Relaxed structures: NbPd3

Biaxial strain was applied to NbPd3 in the (100) plane. Positive strain is tensile. The atoms and the rest of the lattice relaxed, so that the only stress is the imposed one.

NbPd3 (I4/mmm), -2.4% biaxial strain in the (100) plane, relaxed in r2SCAN (VASP):
{"group": "Immm", "cell": {"a": 3.811, "b": 4.022, "c": 7.836}, "sites": [["Nb", "2a", 0, 0, 0], ["Pd", "2c", 0, 0, 0.5], ["Pd", "4j", 0, 0.5, 0.252]]}

NbPd3 (I4/mmm), -2.4% biaxial strain in the (100) plane, relaxed in PBEsol (GPAW):
{"group": "Immm", "cell": {"a": 3.785, "b": 3.991, "c": 7.769}, "sites": [["Nb", "2a", 0, 0, 0], ["Pd", "2c", 0, 0, 0.5], ["Pd", "4j", 0, 0.5, 0.2516]]}

NbPd3 (I4/mmm), -2.4% biaxial strain in the (100) plane, relaxed in PBE (CP2K):
{"group": "Immm", "cell": {"a": 3.845, "b": 4.056, "c": 7.88}, "sites": [["Nb", "2a", 0, 0, 0], ["Pd", "2c", 0, 0, 0.5], ["Pd", "4j", 0, 0.5, 0.2518]]}

NbPd3 (I4/mmm), -1.2% biaxial strain in the (100) plane, relaxed in r2SCAN (VASP):
{"group": "Immm", "cell": {"a": 3.858, "b": 3.964, "c": 7.933}, "sites": [["Nb", "2a", 0, 0, 0], ["Pd", "2c", 0, 0, 0.5], ["Pd", "4j", 0, 0.5, 0.251]]}

NbPd3 (I4/mmm), -1.2% biaxial strain in the (100) plane, relaxed in PBEsol (GPAW):
{"group": "Immm", "cell": {"a": 3.832, "b": 3.934, "c": 7.864}, "sites": [["Nb", "2a", 0, 0, 0], ["Pd", "2c", 0, 0, 0.5], ["Pd", "4j", 0, 0.5, 0.2508]]}

NbPd3 (I4/mmm), -1.2% biaxial strain in the (100) plane, relaxed in PBE (CP2K):
{"group": "Immm", "cell": {"a": 3.893, "b": 3.998, "c": 7.977}, "sites": [["Nb", "2a", 0, 0, 0], ["Pd", "2c", 0, 0, 0.5], ["Pd", "4j", 0, 0.5, 0.251]]}

NbPd3 (I4/mmm), +1.2% biaxial strain in the (100) plane, relaxed in r2SCAN (VASP):
{"group": "Immm", "cell": {"a": 3.846, "b": 3.952, "c": 8.125}, "sites": [["Nb", "2a", 0, 0, 0], ["Pd", "2c", 0, 0, 0.5], ["Pd", "4j", 0, 0.5, 0.2512]]}

NbPd3 (I4/mmm), +1.2% biaxial strain in the (100) plane, relaxed in PBEsol (GPAW):
{"group": "Immm", "cell": {"a": 3.822, "b": 3.925, "c": 8.055}, "sites": [["Nb", "2a", 0, 0, 0], ["Pd", "2c", 0, 0, 0.5], ["Pd", "4j", 0, 0.5, 0.2509]]}

NbPd3 (I4/mmm), +1.2% biaxial strain in the (100) plane, relaxed in PBE (CP2K):
{"group": "Immm", "cell": {"a": 3.883, "b": 3.987, "c": 8.171}, "sites": [["Nb", "2a", 0, 0, 0], ["Pd", "2c", 0, 0, 0.5], ["Pd", "4j", 0, 0.5, 0.251]]}

NbPd3 (I4/mmm), +2.4% biaxial strain in the (100) plane, relaxed in r2SCAN (VASP):
{"group": "Immm", "cell": {"a": 3.787, "b": 3.999, "c": 8.222}, "sites": [["Nb", "2a", 0, 0, 0], ["Pd", "2c", 0, 0, 0.5], ["Pd", "4j", 0, 0.5, 0.2524]]}

NbPd3 (I4/mmm), +2.4% biaxial strain in the (100) plane, relaxed in PBEsol (GPAW):
{"group": "Immm", "cell": {"a": 3.764, "b": 3.971, "c": 8.151}, "sites": [["Nb", "2a", 0, 0, 0], ["Pd", "2c", 0, 0, 0.5], ["Pd", "4j", 0, 0.5, 0.2519]]}

NbPd3 (I4/mmm), +2.4% biaxial strain in the (100) plane, relaxed in PBE (CP2K):
{"group": "Immm", "cell": {"a": 3.824, "b": 4.034, "c": 8.268}, "sites": [["Nb", "2a", 0, 0, 0], ["Pd", "2c", 0, 0, 0.5], ["Pd", "4j", 0, 0.5, 0.2522]]}

NbPd3 (I4/mmm), +2.4% biaxial strain in the (100) plane, other dimensions held, relaxed in r2SCAN (VASP):
{"group": "Immm", "cell": {"a": 3.905, "b": 3.999, "c": 8.222}, "sites": [["Nb", "2a", 0, 0, 0], ["Pd", "2c", 0, 0, 0.5], ["Pd", "4j", 0, 0.5, 0.2512]]}

NbPd3 (I4/mmm), +2.4% biaxial strain in the (100) plane, other dimensions held, relaxed in PBEsol (GPAW):
{"group": "Immm", "cell": {"a": 3.878, "b": 3.971, "c": 8.151}, "sites": [["Nb", "2a", 0, 0, 0], ["Pd", "2c", 0, 0, 0.5], ["Pd", "4j", 0, 0.5, 0.251]]}

NbPd3 (I4/mmm), +2.4% biaxial strain in the (100) plane, other dimensions held, relaxed in PBE (CP2K):
{"group": "Immm", "cell": {"a": 3.94, "b": 4.034, "c": 8.268}, "sites": [["Nb", "2a", 0, 0, 0], ["Pd", "2c", 0, 0, 0.5], ["Pd", "4j", 0, 0.5, 0.2512]]}
